Computed properties of TiTa3Ru4 (Cmmm)

This crystal was modelled from TiNb3Ru4 (Cmmm; itself made from NbRu by substitution) by replacing Nb by Ta.

GPAW relaxed the cell in PBE, with GPAW's PBE PAW data sets, plane waves to 550 eV, Gaussian smearing of 0.1 eV. A copy was also relaxed with the machine-learned potential PET-OMat-S.

Computing times, on virtual CPUs of a shared server
Method | k-points | One run
PBE (GPAW) | 6×6×11 | 2.5 min on 8 CPUs
r2SCAN+rVV10 (VASP) | 6×6×11 | not given
PET-OMat-S | n/a | under 1 s on 1 CPU
One run is the wall time to compute the 8-atom cell from scratch, at fixed geometry with those k-points, plus any analysis of its bands, orbitals and charges, which differs between methods.

A machine-learned potential finds that this structure, once disturbed, distorts and gains at least 11 meV per atom. The density of states is a broadened average over interpolated bands, and can be 20% or more from the value at the Fermi level itself.

Method | Formation energy (eV/atom) | Volume per atom (Å³) | Bulk modulus (GPa) | Density of states at E_F (states/eV per atom)
PBE | −0.414 | 15.62 | n/a | 0.95
PET-OMat-S | −0.427 | 15.62 | 237 | n/a

It has no band gap in PBE, and the states at the Fermi level are mainly Ru d and Ta d.

At 0 K, PET-OMat-S finds no imaginary vibration in a supercell of 16 atoms.

The crystal is orthorhombic (Cmmm). Its primitive cell in extended XYZ format, in Å:
8
Lattice="3.3152 -6.1383 0 3.3152 6.1383 0 0 0 3.0701" pbc="T T T"
Ti 3.315 0 0
Ta 3.315 -3.174 0
Ta 0 0 0
Ta 3.315 3.174 0
Ru 4.859 1.516 1.535
Ru 4.859 -1.516 1.535
Ru 1.771 1.516 1.535
Ru 1.771 -1.516 1.535